Relaxed structures: Al3As2Sb

A uniaxial stress strained Al3As2Sb along [0001]. Positive strain is tensile. Indices refer to the conventional cell of the ordered crystal (P3m1). On the cubic axes of the simpler crystal in which As and Sb aren't told apart, [0001] is of the type <111>. The atoms and the rest of the lattice relaxed, so that the only stress is the imposed one.

Al3As2Sb (P3m1), -1.5% uniaxial strain along [0001], relaxed in PBEsol (VASP):
{"group": "P3m1", "cell": {"a": 4.145, "c": 9.987}, "sites": [["Al", "1a", 0, 0, 0.2656], ["Al", "1b", "1/3", "2/3", 0.5842], ["Al", "1c", "2/3", "1/3", 0.9021], ["As", "1b", "1/3", "2/3", 0.339], ["As", "1c", "2/3", "1/3", 0.6573], ["Sb", "1a", 0, 0, 0.0016]]}

Al3As2Sb (P3m1), -0.75% uniaxial strain along [0001], relaxed in PBEsol (VASP):
{"group": "P3m1", "cell": {"a": 4.138, "c": 10.063}, "sites": [["Al", "1a", 0, 0, 0.2651], ["Al", "1b", "1/3", "2/3", 0.5837], ["Al", "1c", "2/3", "1/3", 0.9017], ["As", "1b", "1/3", "2/3", 0.3396], ["As", "1c", "2/3", "1/3", 0.6579], ["Sb", "1a", 0, 0, 0.002]]}

Al3As2Sb (P3m1), +0.75% uniaxial strain along [0001], relaxed in PBEsol (VASP):
{"group": "P3m1", "cell": {"a": 4.124, "c": 10.215}, "sites": [["Al", "1a", 0, 0, 0.264], ["Al", "1b", "1/3", "2/3", 0.5828], ["Al", "1c", "2/3", "1/3", 0.9009], ["As", "1b", "1/3", "2/3", 0.3405], ["As", "1c", "2/3", "1/3", 0.659], ["Sb", "1a", 0, 0, 0.0028]]}

Al3As2Sb (P3m1), +1.5% uniaxial strain along [0001], relaxed in PBEsol (VASP):
{"group": "P3m1", "cell": {"a": 4.118, "c": 10.291}, "sites": [["Al", "1a", 0, 0, 0.2635], ["Al", "1b", "1/3", "2/3", 0.5824], ["Al", "1c", "2/3", "1/3", 0.9005], ["As", "1b", "1/3", "2/3", 0.3409], ["As", "1c", "2/3", "1/3", 0.6595], ["Sb", "1a", 0, 0, 0.0031]]}

Al3As2Sb (P3m1), +1.5% uniaxial strain along [0001], other dimensions held, relaxed in PBEsol (VASP):
{"group": "P3m1", "cell": {"a": 4.131, "c": 10.291}, "sites": [["Al", "1a", 0, 0, 0.2636], ["Al", "1b", "1/3", "2/3", 0.5826], ["Al", "1c", "2/3", "1/3", 0.9007], ["As", "1b", "1/3", "2/3", 0.3408], ["As", "1c", "2/3", "1/3", 0.6594], ["Sb", "1a", 0, 0, 0.0028]]}
